Crystal record: Mg3GeO4 (Cm)

Mg3GeO4 was modelled from Sn3GeO4 (Cm; itself made from SnO by substitution) by replacing Sn by Mg.

Method
VASP relaxed the cell in rev-vdW-DF2, with PBE PAW potentials (O, Mg, Ge_d), a 520 eV cutoff, Gaussian smearing of 0.1 eV.

Computing times, on virtual CPUs of a shared server
Method | k-points | One run
rev-vdW-DF2 (VASP) | 12×12×4 | 88 s on 4 CPUs
One run is the wall time to compute the 8-atom cell from scratch, at fixed geometry with those k-points, plus any analysis of its bands, orbitals and charges, which differs between methods.

An atom moved by 0.8 Å as the cell relaxed, so its bonds may not be those that it was built with. A machine-learned potential finds that this structure, once disturbed, distorts and gains at least 23 meV per atom.

Structure
{"space_group": "Cm (No. 8)", "abc_angstrom": [4.284, 4.22, 9.798], "angles": [90, 101.16, 90], "sites": [["O", "2a", 0.4548, 0, 0.0273], ["O", "2a", 0.6636, 0, 0.4456], ["O", "2a", 0.8565, 0, 0.8067], ["O", "2a", 0.0563, 0, 0.252], ["Ge", "2a", 0.1155, 0, 0.4912], ["Mg", "2a", 0.9516, 0, 0.0202], ["Mg", "2a", 0.3548, 0, 0.8002], ["Mg", "2a", 0.5469, 0, 0.2397]]}

Ge has 5 O at 1.90 to 2.47 Å.

Properties
Property | rev-vdW-DF2
Band gap (eV) | 2.09
Formation energy (eV/atom) | −2.402
Volume per atom (Å³) | 10.86

In rev-vdW-DF2 the gap is indirect; the valence edge is mainly O p and Ge s.